Sc4S2TeSeH4 (C2/m)

Sc4S2TeSeH4 was built from La2STeH2 (P-3m1) by replacing 50% of the Te by Se in an ordered pattern, then replacing La by Sc.

Method
r2SCAN: meta-GGA DFT (our DFT code), gave the structure
HSE06: hybrid DFT (our DFT code), at the r2SCAN geometry
PBEsol: plane-wave DFT (our DFT code), relaxed for itself
PET-OMAD-S: machine-learned potential, relaxed for itself

Computing times, on virtual CPUs of a shared AMD EPYC server
Method | k-points | One run
r2SCAN (our DFT code) | 6×4×6 | 66 s on 1 CPU
PBEsol (our DFT code) | 6×4×6 | 40 s on 1 CPU
SCAN (VASP) | 6×4×6 | not given
HSE06 (our DFT code) | 3×2×3 | 41 s on 1 CPU
DD-r2SCANH (VASP) | 3×2×3 | not given
PET-OMAD-S | n/a | under 1 s on 1 CPU
One run is the wall time to compute the 12-atom cell from scratch, at fixed geometry with those k-points, plus any analysis of its bands, orbitals and charges, which differs between methods. One run of DD-r2SCANH (VASP) leaves out the run for its permittivity.

Spin-orbit coupling is left out of the properties listed below, though the crystal holds Te. The formation energy's elemental references include the S8 molecule.

Structure
data_Sc4S2TeSeH4
_symmetry_space_group_name_H-M 'C2/m'
_symmetry_Int_Tables_number 12
_cell_length_a 16.281
_cell_length_b 3.585
_cell_length_c 6.223
_cell_angle_alpha 90
_cell_angle_beta 112.41
_cell_angle_gamma 90
loop_
_atom_site_label
_atom_site_fract_x
_atom_site_fract_y
_atom_site_fract_z
H1 0.1285 0 0.7967
H2 0.6288 0 0.2958
S1 0.2496 0 0.2476
Se1 0 0 0
Te1 0 0.5 0.5
Sc1 0.3679 0 0.0285
Sc2 0.1364 0 0.4654

Stability
At 0 K, r2SCAN finds no imaginary vibration at the zone centre.

Properties
Band gap (eV): r2SCAN gives 1.25, HSE06 gives 1.72, PBEsol gives 0.88
Formation energy (eV/atom): r2SCAN gives −1.347, PBEsol gives −1.276, PET-OMAD-S gives −1.270
Volume per atom (Å³): r2SCAN gives 13.99, PBEsol gives 13.45, PET-OMAD-S gives 13.53
Bulk modulus (GPa): PBEsol gives 100, PET-OMAD-S gives 101
Harmonic-mean electron mass (m_e): r2SCAN gives 0.335, PBEsol gives 0.252
Harmonic-mean hole mass (m_e): r2SCAN gives 0.20, PBEsol gives 0.15

In r2SCAN the gap is direct; the conduction edge is mainly Sc d.